Relaxed structures: Al3InN4

A uniaxial stress strained Al3InN4 along [001]. Positive strain is tensile. The atoms and the rest of the lattice relaxed, so that the only stress is the imposed one.

Al3InN4 (I4/mmm), relaxed in r2SCAN (VASP):
{"group": "I4/mmm", "cell": {"a": 4.265, "c": 8.363}, "sites": [["Al", "2b", 0, 0, 0.5], ["Al", "4d", 0, 0.5, 0.25], ["In", "2a", 0, 0, 0], ["N", "4c", 0, 0.5, 0], ["N", "4e", 0, 0, 0.2677]]}

Al3InN4 (I4/mmm), -1.2% uniaxial strain along [001], relaxed in PBEsol (VASP):
{"group": "I4/mmm", "cell": {"a": 4.281, "c": 8.283}, "sites": [["Al", "2b", 0, 0, 0.5], ["Al", "4d", 0, 0.5, 0.25], ["In", "2a", 0, 0, 0], ["N", "4c", 0, 0.5, 0], ["N", "4e", 0, 0, 0.2673]]}

Al3InN4 (I4/mmm), -1.2% uniaxial strain along [001], relaxed in r2SCAN (VASP):
{"group": "I4/mmm", "cell": {"a": 4.281, "c": 8.263}, "sites": [["Al", "2b", 0, 0, 0.5], ["Al", "4d", 0, 0.5, 0.25], ["In", "2a", 0, 0, 0], ["N", "4c", 0, 0.5, 0], ["N", "4e", 0, 0, 0.2676]]}

Al3InN4 (I4/mmm), +1.2% uniaxial strain along [001], relaxed in PBEsol (VASP):
{"group": "I4/mmm", "cell": {"a": 4.25, "c": 8.484}, "sites": [["Al", "2b", 0, 0, 0.5], ["Al", "4d", 0, 0.5, 0.25], ["In", "2a", 0, 0, 0], ["N", "4c", 0, 0.5, 0], ["N", "4e", 0, 0, 0.2675]]}

Al3InN4 (I4/mmm), +1.2% uniaxial strain along [001], relaxed in r2SCAN (VASP):
{"group": "I4/mmm", "cell": {"a": 4.249, "c": 8.464}, "sites": [["Al", "2b", 0, 0, 0.5], ["Al", "4d", 0, 0.5, 0.25], ["In", "2a", 0, 0, 0], ["N", "4c", 0, 0.5, 0], ["N", "4e", 0, 0, 0.2678]]}

Al3InN4 (I4/mmm), +2.4% uniaxial strain along [001], relaxed in PBEsol (VASP):
{"group": "I4/mmm", "cell": {"a": 4.236, "c": 8.584}, "sites": [["Al", "2b", 0, 0, 0.5], ["Al", "4d", 0, 0.5, 0.25], ["In", "2a", 0, 0, 0], ["N", "4c", 0, 0.5, 0], ["N", "4e", 0, 0, 0.2675]]}

Al3InN4 (I4/mmm), +2.4% uniaxial strain along [001], relaxed in r2SCAN (VASP):
{"group": "I4/mmm", "cell": {"a": 4.235, "c": 8.564}, "sites": [["Al", "2b", 0, 0, 0.5], ["Al", "4d", 0, 0.5, 0.25], ["In", "2a", 0, 0, 0], ["N", "4c", 0, 0.5, 0], ["N", "4e", 0, 0, 0.2678]]}

Al3InN4 (I4/mmm), +2.4% uniaxial strain along [001], other dimensions held, relaxed in PBEsol (VASP):
{"group": "I4/mmm", "cell": {"a": 4.265, "c": 8.584}, "sites": [["Al", "2b", 0, 0, 0.5], ["Al", "4d", 0, 0.5, 0.25], ["In", "2a", 0, 0, 0], ["N", "4c", 0, 0.5, 0], ["N", "4e", 0, 0, 0.2676]]}

Al3InN4 (I4/mmm), +2.4% uniaxial strain along [001], other dimensions held, relaxed in r2SCAN (VASP):
{"group": "I4/mmm", "cell": {"a": 4.265, "c": 8.564}, "sites": [["Al", "2b", 0, 0, 0.5], ["Al", "4d", 0, 0.5, 0.25], ["In", "2a", 0, 0, 0], ["N", "4c", 0, 0.5, 0], ["N", "4e", 0, 0, 0.2679]]}
